Computed properties of TiV4 (Fmmm)

TiV4 was derived from TiNb4 (Fmmm; itself a constructed crystal) by replacing Nb by V.

The geometry is from PBEsol (Quantum ESPRESSO, 80 Ry cutoff) under symmetry constraints. Values from the machine-learned potential MACE-MPA-0 follow a separate relaxation.

Computing times, on virtual CPUs of a shared Intel Xeon server
Method | k-points | One run
PBEsol (Quantum ESPRESSO) | 14×14×14 | 4.5 min on 16 CPUs
r2SCAN (VASP) | 14×14×14 | not given
RPA@r2SCAN (VASP) | n/a | not given
MACE-MPA-0 | n/a | under 1 s on 1 CPU
One run is the wall time to compute the 5-atom cell from scratch, at fixed geometry with those k-points, plus any analysis of its bands, orbitals and charges, which differs between methods. The RPA's time for a cell covers about twenty starts of its program, on the primitive cell and several k-meshes, which count as one run.

The density of states is a broadened average over interpolated bands, and can be 20% or more from the value at the Fermi level itself.

Property | Method and value
Formation energy (eV/atom) | PBEsol gives 0.046, MACE-MPA-0 gives 0.039
Volume per atom (Å³) | PBEsol gives 13.62, MACE-MPA-0 gives 14.02
Density of states at E_F (states/eV per atom) | PBEsol gives 1.73

It has no band gap in PBEsol, and the states at the Fermi level are mainly V d.

A sample of this composition has been made, with a cell that fits Im-3m (Johnsen, 1985).

At 0 K, MACE-MPA-0 finds almost no stiffness against one strain. In PBEsol it is unstable against its elements. The RPA's numerical error is about 5 meV per atom in a crystal with a clear gap and 15 in one without, or at times three times that, so it doesn't resolve smaller differences. In RPA@r2SCAN (VASP), at the PBEsol geometry and so with some strain energy, this crystal's formation energy from the elements is 0.079 eV/atom.

The crystal is orthorhombic (Fmmm). Its primitive cell in extended XYZ format, in Å:
5
Lattice="1.5005 2.1683 0 -1.5005 2.1683 0 1.5005 0 10.464" pbc="T T T"
Ti 0 0 0
V 1.5 2.168 4.219
V 0 2.168 6.245
V 1.5 2.168 8.204
V 0 2.168 2.26